Relaxed structures: Hf2N2Se

Biaxial strain was applied to Hf2N2Se in the (0001) plane. Positive strain is tensile. Indices refer to the conventional cell of the ordered crystal (P63/mmc). The atoms and the rest of the lattice relaxed, so that the only stress is the imposed one.

Hf2N2Se (P63/mmc), relaxed in r2SCAN (VASP):
{"group": "P6_3/mmc", "cell": {"a": 3.607, "c": 13.151}, "sites": [["Hf", "4f", "1/3", "2/3", 0.098], ["N", "4f", "1/3", "2/3", 0.5659], ["Se", "2b", 0, 0, 0.25]]}

Hf2N2Se (P63/mmc), relaxed in PBEsol (Quantum ESPRESSO):
{"group": "P6_3/mmc", "cell": {"a": 3.602, "c": 13.09}, "sites": [["Hf", "4f", "1/3", "2/3", 0.0986], ["N", "4f", "1/3", "2/3", 0.5664], ["Se", "2b", 0, 0, 0.25]]}

Hf2N2Se (P63/mmc), relaxed in MS0 (VASP):
{"group": "P6_3/mmc", "cell": {"a": 3.604, "c": 13.111}, "sites": [["Hf", "4f", "1/3", "2/3", 0.0979], ["N", "4f", "1/3", "2/3", 0.5661], ["Se", "2b", 0, 0, 0.25]]}

Hf2N2Se (P63/mmc), -1.6% biaxial strain in the (0001) plane, relaxed in r2SCAN (VASP):
{"group": "P6_3/mmc", "cell": {"a": 3.549, "c": 13.3}, "sites": [["Hf", "4f", "1/3", "2/3", 0.0986], ["N", "4f", "1/3", "2/3", 0.5654], ["Se", "2b", 0, 0, 0.25]]}

Hf2N2Se (P63/mmc), -1.6% biaxial strain in the (0001) plane, relaxed in PBEsol (Quantum ESPRESSO):
{"group": "P6_3/mmc", "cell": {"a": 3.544, "c": 13.246}, "sites": [["Hf", "4f", "1/3", "2/3", 0.0992], ["N", "4f", "1/3", "2/3", 0.5657], ["Se", "2b", 0, 0, 0.25]]}

Hf2N2Se (P63/mmc), -1.6% biaxial strain in the (0001) plane, relaxed in MS0 (VASP):
{"group": "P6_3/mmc", "cell": {"a": 3.546, "c": 13.267}, "sites": [["Hf", "4f", "1/3", "2/3", 0.0986], ["N", "4f", "1/3", "2/3", 0.5656], ["Se", "2b", 0, 0, 0.25]]}

Hf2N2Se (P63/mmc), -0.8% biaxial strain in the (0001) plane, relaxed in r2SCAN (VASP):
{"group": "P6_3/mmc", "cell": {"a": 3.578, "c": 13.224}, "sites": [["Hf", "4f", "1/3", "2/3", 0.0983], ["N", "4f", "1/3", "2/3", 0.5656], ["Se", "2b", 0, 0, 0.25]]}

Hf2N2Se (P63/mmc), -0.8% biaxial strain in the (0001) plane, relaxed in PBEsol (Quantum ESPRESSO):
{"group": "P6_3/mmc", "cell": {"a": 3.573, "c": 13.168}, "sites": [["Hf", "4f", "1/3", "2/3", 0.0989], ["N", "4f", "1/3", "2/3", 0.5661], ["Se", "2b", 0, 0, 0.25]]}

Hf2N2Se (P63/mmc), -0.8% biaxial strain in the (0001) plane, relaxed in MS0 (VASP):
{"group": "P6_3/mmc", "cell": {"a": 3.575, "c": 13.189}, "sites": [["Hf", "4f", "1/3", "2/3", 0.0982], ["N", "4f", "1/3", "2/3", 0.5659], ["Se", "2b", 0, 0, 0.25]]}

Hf2N2Se (P63/mmc), +0.8% biaxial strain in the (0001) plane, relaxed in r2SCAN (VASP):
{"group": "P6_3/mmc", "cell": {"a": 3.636, "c": 13.077}, "sites": [["Hf", "4f", "1/3", "2/3", 0.0977], ["N", "4f", "1/3", "2/3", 0.5661], ["Se", "2b", 0, 0, 0.25]]}

Hf2N2Se (P63/mmc), +0.8% biaxial strain in the (0001) plane, relaxed in PBEsol (Quantum ESPRESSO):
{"group": "P6_3/mmc", "cell": {"a": 3.631, "c": 13.014}, "sites": [["Hf", "4f", "1/3", "2/3", 0.0983], ["N", "4f", "1/3", "2/3", 0.5667], ["Se", "2b", 0, 0, 0.25]]}

Hf2N2Se (P63/mmc), +0.8% biaxial strain in the (0001) plane, relaxed in MS0 (VASP):
{"group": "P6_3/mmc", "cell": {"a": 3.632, "c": 13.037}, "sites": [["Hf", "4f", "1/3", "2/3", 0.0976], ["N", "4f", "1/3", "2/3", 0.5664], ["Se", "2b", 0, 0, 0.25]]}

Hf2N2Se (P63/mmc), +1.6% biaxial strain in the (0001) plane, relaxed in r2SCAN (VASP):
{"group": "P6_3/mmc", "cell": {"a": 3.664, "c": 13.005}, "sites": [["Hf", "4f", "1/3", "2/3", 0.0974], ["N", "4f", "1/3", "2/3", 0.5663], ["Se", "2b", 0, 0, 0.25]]}

Hf2N2Se (P63/mmc), +1.6% biaxial strain in the (0001) plane, relaxed in PBEsol (Quantum ESPRESSO):
{"group": "P6_3/mmc", "cell": {"a": 3.66, "c": 12.938}, "sites": [["Hf", "4f", "1/3", "2/3", 0.0981], ["N", "4f", "1/3", "2/3", 0.5671], ["Se", "2b", 0, 0, 0.25]]}

Hf2N2Se (P63/mmc), +1.6% biaxial strain in the (0001) plane, relaxed in MS0 (VASP):
{"group": "P6_3/mmc", "cell": {"a": 3.661, "c": 12.964}, "sites": [["Hf", "4f", "1/3", "2/3", 0.0974], ["N", "4f", "1/3", "2/3", 0.5665], ["Se", "2b", 0, 0, 0.25]]}

Hf2N2Se (P63/mmc), +1.6% biaxial strain in the (0001) plane, other dimensions held, relaxed in r2SCAN (VASP):
{"group": "P6_3/mmc", "cell": {"a": 3.664, "c": 13.15}, "sites": [["Hf", "4f", "1/3", "2/3", 0.097], ["N", "4f", "1/3", "2/3", 0.5658], ["Se", "2b", 0, 0, 0.25]]}

Hf2N2Se (P63/mmc), +1.6% biaxial strain in the (0001) plane, other dimensions held, relaxed in PBEsol (Quantum ESPRESSO):
{"group": "P6_3/mmc", "cell": {"a": 3.66, "c": 13.09}, "sites": [["Hf", "4f", "1/3", "2/3", 0.0976], ["N", "4f", "1/3", "2/3", 0.5665], ["Se", "2b", 0, 0, 0.25]]}

Hf2N2Se (P63/mmc), +1.6% biaxial strain in the (0001) plane, other dimensions held, relaxed in MS0 (VASP):
{"group": "P6_3/mmc", "cell": {"a": 3.661, "c": 13.112}, "sites": [["Hf", "4f", "1/3", "2/3", 0.0969], ["N", "4f", "1/3", "2/3", 0.566], ["Se", "2b", 0, 0, 0.25]]}
